Relaxed structures: Co

Films of Co with (110) faces were cut to different thicknesses. Each has the bulk's composition, and bare surfaces. The in-plane lattice was held at the bulk's, and all atoms relaxed.

The (110) surface of Co (Fm-3m), 4.9 Å film, spin-polarized, relaxed in PBEsol (Quantum ESPRESSO):
4
Lattice="2.451 0 0 0 3.4662 0 0 0 16.6865" pbc="T T F"
Co 1.225 1.733 6.635
Co 0 0 7.678
Co 1.225 1.733 9.009
Co 0 0 10.051

The (110) surface of Co (Fm-3m), 7.4 Å film, spin-polarized, relaxed in PBEsol (Quantum ESPRESSO):
6
Lattice="2.451 0 0 0 3.4662 0 0 0 19.1442" pbc="T T F"
Co 1.225 1.733 6.631
Co 0 0 7.686
Co 1.225 1.733 8.965
Co 0 0 10.179
Co 1.225 1.733 11.458
Co 0 0 12.513
